Relaxed structures: Li4Au2GaAs

In Li4Au2GaAs, a fraction x of the As atoms was replaced by P. Every composition used one cell of 16 atoms with 2 of these sites, and the atoms and the lattice relaxed.

Li4Au2GaAs (Cm), relaxed in PBEsol (VASP):
{"group": "Cm", "cell": {"a": 7.526, "b": 4.342, "c": 7.646, "beta": 109.21}, "sites": [["As", "2a", 0.4959, 0, 0.4864], ["Au", "2a", 0.3717, 0, 0.1163], ["Au", "2a", 0.3809, 0.5, 0.6428], ["Ga", "2a", 0.0012, 0, 0.003], ["Li", "2a", 0.1217, 0.5, 0.865], ["Li", "2a", 0.1265, 0, 0.3796], ["Li", "2a", 0.2505, 0, 0.7514], ["Li", "2a", 0.2515, 0.5, 0.2555]]}

Li4Au2GaP (Cm), relaxed in PBEsol (VASP):
{"group": "Cm", "cell": {"a": 7.396, "b": 4.283, "c": 7.534, "beta": 109.09}, "sites": [["Au", "2a", 0.3758, 0, 0.127], ["Au", "2a", 0.377, 0.5, 0.6339], ["Ga", "2a", 0.0005, 0, 0.0013], ["Li", "2a", 0.1182, 0.5, 0.8556], ["Li", "2a", 0.1291, 0, 0.3861], ["Li", "2a", 0.2512, 0, 0.7551], ["Li", "2a", 0.2527, 0.5, 0.2568], ["P", "2a", 0.4956, 0, 0.4841]]}
